Relaxed structures: Sb2BiBrI2

One point defect at a time was put into Sb2BiBrI2: Bi-on-Br antisite; I interstitial. The perfect cell has 36 atoms. Its lattice was held, and the atoms relaxed.

Sb2BiBrI2 (P21), relaxed in PBE+D3(BJ):
{"group": "P2_1", "cell": {"a": 4.329, "b": 10.146, "c": 9.246, "beta": 90.0}, "sites": [["Bi", "2a", 0.2501, 0.9397, 0.5474], ["Br", "2a", 0.2491, 0.5534, 0.0976], ["I", "2a", 0.2495, 0.1654, 0.2216], ["I", "2a", 0.2519, 0.3422, 0.7825], ["Sb", "2a", 0.2499, 0.8593, 0.8575], ["Sb", "2a", 0.2506, 0.64, 0.3882]]}

A neutral Bi-on-Br antisite in Sb2BiBrI2 (P21), 36-atom cell, relaxed in PBE+D3(BJ):
36
Lattice="0 0 10.146 4.3289 9.2462 0 -8.6578 9.2462 0" pbc="T T T"
Bi -2.067 14.198 0.542
Bi 2.423 5.289 0.764
Bi -2.048 5.324 0.924
Sb 1.984 8.179 1.224
Sb -1.832 8.284 1.22
Sb -6.419 7.767 1.525
I 0.071 2.083 1.637
I -4.439 11.261 1.624
I 0.047 11.366 1.62
I -4.364 7.061 3.435
I 0.01 7.291 3.38
Sb -6.723 12.905 3.427
I -4.058 15.986 3.407
Sb -2.288 3.691 3.791
Sb -2.407 13.016 3.776
Br 2.179 10.225 4.525
Br -2.216 10.282 4.459
Br -6.654 10.006 4.595
Bi -0.027 4.333 5.689
Bi -4.631 13.275 5.722
Bi -0.151 13.554 5.74
Sb -4.47 10.395 6.447
Sb -0.096 10.631 6.448
Sb -0.036 1.426 6.516
I 2.321 7.253 6.544
I -2.205 7.263 6.601
I -6.546 7.136 6.864
I -2.257 11.255 8.417
I -6.457 11.195 8.505
I 2.044 11.426 8.461
Sb -4.135 14.876 8.571
Sb -4.087 5.572 8.896
Bi 0.078 8.122 9.039
Sb 0.123 5.167 9.07
Br -4.233 8.221 9.584
Br -4.355 17.551 9.641

A neutral I interstitial in Sb2BiBrI2 (P21), 36-atom cell, relaxed in PBE+D3(BJ):
37
Lattice="0 0 10.146 4.3289 9.2462 0 -8.6578 9.2462 0" pbc="T T T"
Bi -1.98 4.693 0.224
Br -0.043 8.524 0.158
Bi 2.296 4.932 0.342
Br 3.418 9.437 1.022
Sb -6.548 8.429 1.107
Sb -2.298 7.552 1.238
I -4.126 11.286 1.349
I -0.198 11.94 1.861
Sb -2.54 13.492 2.027
I 0.801 2.863 2.233
Sb 1.909 6.881 2.616
I -4.744 6.659 2.92
I -3.899 16.514 3.393
I -0.886 6.474 3.703
Sb -1.789 3.6 4.176
Br 2.133 10.119 4.301
Sb -6.389 13.735 4.278
Br -2.026 9.744 4.366
Br -6.037 10.229 4.597
Bi -3.319 13.44 4.979
Bi -0.068 13.187 5.638
I 2.193 7.077 6.141
Sb -3.942 10.733 6.123
Sb 0.033 10.305 6.34
Bi 0.272 3.432 6.391
I -6.453 7.286 6.696
I -2.606 7.023 6.815
Sb -8.568 9.261 6.941
I -4.965 13.164 7.688
I 2.169 11.095 8.223
Sb -4.163 5.19 8.348
I -1.759 11.283 8.446
Sb 0.068 5.679 8.514
I -6.953 10.517 8.956
Sb 3.039 7.738 9.089
Bi -3.063 15.362 9.516
Br -4.237 8.366 9.563
